Relaxed structures: SrMoF6

In SrMoF6, every Mo atom was replaced by Cr or W. Each began in the structure of SrMoF6, and the atoms and the lattice relaxed within its symmetry.

SrMoF6 (P312), spin-polarized, relaxed in PBEsol+U (our DFT code):
{"group": "P312", "cell": {"a": 5.416, "c": 5.33}, "sites": [["F", "6l", 0.0493, 0.3764, 0.275], ["Mo", "1d", "1/3", "2/3", 0.5], ["Sr", "1a", 0, 0, 0]]}

SrMoF6 (P312), spin-polarized, relaxed in BEEF-vdW (VASP):
{"group": "P312", "cell": {"a": 5.485, "c": 5.43}, "sites": [["F", "6l", 0.046, 0.3778, 0.2777], ["Mo", "1d", "1/3", "2/3", 0.5], ["Sr", "1a", 0, 0, 0]]}

SrMoF6 (P312), spin-polarized, relaxed in HISS (our DFT code):
{"group": "P312", "cell": {"a": 5.452, "c": 5.33}, "sites": [["F", "6l", 0.0541, 0.3783, 0.2779], ["Mo", "1d", "1/3", "2/3", 0.5], ["Sr", "1a", 0, 0, 0]]}

SrMoF6 (P312), spin-polarized, relaxed in LDA (SIESTA):
{"group": "P312", "cell": {"a": 5.199, "c": 5.309}, "sites": [["F", "6l", 0.0311, 0.3722, 0.2791], ["Mo", "1d", "1/3", "2/3", 0.5], ["Sr", "1a", 0, 0, 0]]}

SrCrF6 (P312), spin-polarized, relaxed in PBEsol (VASP):
{"group": "P312", "cell": {"a": 5.327, "c": 5.028}, "sites": [["Cr", "1d", "1/3", "2/3", 0.5], ["F", "6l", 0.0554, 0.3876, 0.2878], ["Sr", "1a", 0, 0, 0]]}

SrCrF6 (P312), spin-polarized, relaxed in PBEsol+U (our DFT code):
{"group": "P312", "cell": {"a": 5.338, "c": 5.034}, "sites": [["Cr", "1d", "1/3", "2/3", 0.5], ["F", "6l", 0.0564, 0.3882, 0.2866], ["Sr", "1a", 0, 0, 0]]}

SrCrF6 (P312), spin-polarized, relaxed in HSE06 (our DFT code):
{"group": "P312", "cell": {"a": 5.377, "c": 5.05}, "sites": [["Cr", "1d", "1/3", "2/3", 0.5], ["F", "6l", 0.0611, 0.3908, 0.2893], ["Sr", "1a", 0, 0, 0]]}

SrCrF6 (P312), spin-polarized, relaxed in HISS (our DFT code):
{"group": "P312", "cell": {"a": 5.36, "c": 5.043}, "sites": [["Cr", "1d", "1/3", "2/3", 0.5], ["F", "6l", 0.0618, 0.391, 0.2897], ["Sr", "1a", 0, 0, 0]]}

SrWF6 (P312), relaxed in PBEsol+U (our DFT code):
{"group": "P312", "cell": {"a": 5.465, "c": 5.296}, "sites": [["F", "6l", 0.0524, 0.3741, 0.2764], ["Sr", "1a", 0, 0, 0], ["W", "1d", "1/3", "2/3", 0.5]]}

SrWF6 (P312), relaxed in LDA (SIESTA):
{"group": "P312", "cell": {"a": 5.132, "c": 5.389}, "sites": [["F", "6l", 0.0264, 0.372, 0.2778], ["Sr", "1a", 0, 0, 0], ["W", "1d", "1/3", "2/3", 0.5]]}

SrCrF6 (P312), held on the lattice of SrMoF6, spin-polarized, relaxed in r2SCAN (our DFT code):
{"group": "P312", "cell": {"a": 5.392, "c": 5.354}, "sites": [["Cr", "1d", "1/3", "2/3", 0.5], ["F", "6l", 0.0651, 0.3875, 0.2958], ["Sr", "1a", 0, 0, 0]]}

SrCrF6 (P312), held on the lattice of SrMoF6, spin-polarized, relaxed in PBEsol (VASP):
{"group": "P312", "cell": {"a": 5.421, "c": 5.307}, "sites": [["Cr", "1d", "1/3", "2/3", 0.5], ["F", "6l", 0.0688, 0.3861, 0.294], ["Sr", "1a", 0, 0, 0]]}

SrCrF6 (P312), held on the lattice of SrMoF6, spin-polarized, relaxed in PBEsol+U (our DFT code):
{"group": "P312", "cell": {"a": 5.417, "c": 5.329}, "sites": [["Cr", "1d", "1/3", "2/3", 0.5], ["F", "6l", 0.0676, 0.3874, 0.293], ["Sr", "1a", 0, 0, 0]]}

SrCrF6 (P312), held on the lattice of SrMoF6, spin-polarized, relaxed in HSE06 (our DFT code):
{"group": "P312", "cell": {"a": 5.468, "c": 5.33}, "sites": [["Cr", "1d", "1/3", "2/3", 0.5], ["F", "6l", 0.0719, 0.3911, 0.2955], ["Sr", "1a", 0, 0, 0]]}

SrCrF6 (P312), held on the lattice of SrMoF6, spin-polarized, relaxed in HISS (our DFT code):
{"group": "P312", "cell": {"a": 5.45, "c": 5.331}, "sites": [["Cr", "1d", "1/3", "2/3", 0.5], ["F", "6l", 0.0727, 0.3913, 0.2962], ["Sr", "1a", 0, 0, 0]]}
